Relaxed structures: ReTaAs3

Biaxial strain was applied to ReTaAs3 in the (100) plane. Positive strain is tensile. Indices refer to the conventional cell of the ordered crystal (Cm). The atoms and the rest of the lattice relaxed, so that the only stress is the imposed one.

ReTaAs3 (Cm), +1% biaxial strain in the (100) plane, relaxed in PBEsol (VASP):
{"group": "Cm", "cell": {"a": 13.355, "b": 3.311, "c": 9.695, "beta": 124.99}, "sites": [["As", "2a", 0.0816, 0.5, 0.3129], ["As", "2a", 0.1049, 0, 0.6265], ["As", "2a", 0.1242, 0, 0.0474], ["As", "2a", 0.381, 0.5, 0.9565], ["As", "2a", 0.394, 0.5, 0.3638], ["As", "2a", 0.4139, 0, 0.6889], ["Re", "2a", 0.2493, 0.5, 0.629], ["Re", "2a", 0.3501, 0, 0.1289], ["Ta", "2a", 0.1548, 0.5, 0.8733], ["Ta", "2a", 0.2461, 0, 0.3728]]}

ReTaAs3 (Cm), +2% biaxial strain in the (100) plane, relaxed in PBEsol (VASP):
{"group": "Cm", "cell": {"a": 13.373, "b": 3.344, "c": 9.791, "beta": 125.49}, "sites": [["As", "2a", 0.087, 0.5, 0.3109], ["As", "2a", 0.1065, 0, 0.6379], ["As", "2a", 0.1194, 0, 0.0428], ["As", "2a", 0.3752, 0.5, 0.9531], ["As", "2a", 0.3945, 0.5, 0.3725], ["As", "2a", 0.4174, 0, 0.6861], ["Re", "2a", 0.1499, 0.5, 0.8723], ["Re", "2a", 0.2511, 0, 0.3709], ["Ta", "2a", 0.2534, 0.5, 0.6272], ["Ta", "2a", 0.3455, 0, 0.1262]]}
